Computed properties of Ga3Al2AsN2P2 (Cm)

This crystal was built from In3Al2N3P2 (Cm; itself made from InN by substitution) by replacing 33.3% of the N by As in an ordered pattern, then replacing In by Ga.

Method
Our DFT code relaxed the cell in PBEsol, with our DFT code's soft PAW datasets, plane waves to 420 eV, Gaussian smearing of 0.1 eV. That geometry also served for the hybrid HISS+SOC (our DFT code). A copy was also relaxed with the hybrid HSE06 (our DFT code) and the machine-learned potential PET-OMAD-S.

Computing times, on virtual CPUs of a shared AMD EPYC server
Method | k-points | One run
PBEsol (our DFT code) | 9×7×9 | 2.4 min on 1 CPU
r2SCAN (VASP) | 9×7×9 | not given
HISS+SOC (our DFT code) | 5×4×5 | 3.7 min on 8 CPUs
HSE06 (our DFT code) | 9×7×9 | 88 s on 12 CPUs
HSE06 (VASP) | 8×6×8 | not given
PET-OMAD-S | n/a | under 1 s on 1 CPU
One run is the wall time to compute the 10-atom cell from scratch, at fixed geometry with those k-points, plus any analysis of its bands, orbitals and charges, which differs between methods. HSE06 (VASP) takes its exact exchange from every second k-point along each axis.

The formation energy's elemental references include orthorhombic P. HISS is a doubly range-separated hybrid on PBE, with exact exchange only at middle range.

Structure
The crystal is monoclinic (Cm). Its primitive cell in POSCAR format:
Ga3Al2AsN2P2
1.0
0 3.5865 0
-1.364 0 4.85
8.023 -1.7932 4.8964
As N Al P Ga
1 2 2 2 3
Direct
0.5 0.2599 0.0001
0.7073 0.0443 0.4146
0.8913 0.8473 0.7825
0.6222 0.3455 0.2444
0.3962 0.6675 0.7924
0.1006 0.6505 0.2012
0.3002 0.4519 0.6005
0.9825 0.9749 0.965
0.2 0.8444 0.4
0.7996 0.1637 0.5992

Properties
Property | Method and value
Band gap (eV) | PBEsol gives 0.00, HSE06 gives 0.27, HISS+SOC gives 0.65
Formation energy (eV/atom) | PBEsol gives −0.444, HSE06 gives −0.497, PET-OMAD-S gives −0.460
Volume per atom (Å³) | PBEsol gives 16.35, HSE06 gives 16.43, PET-OMAD-S gives 16.33
Bulk modulus (GPa) | PET-OMAD-S gives 104

It has no band gap in PBEsol.

Stability
At 0 K, PET-OMAD-S finds no imaginary vibration in a supercell of 80 atoms.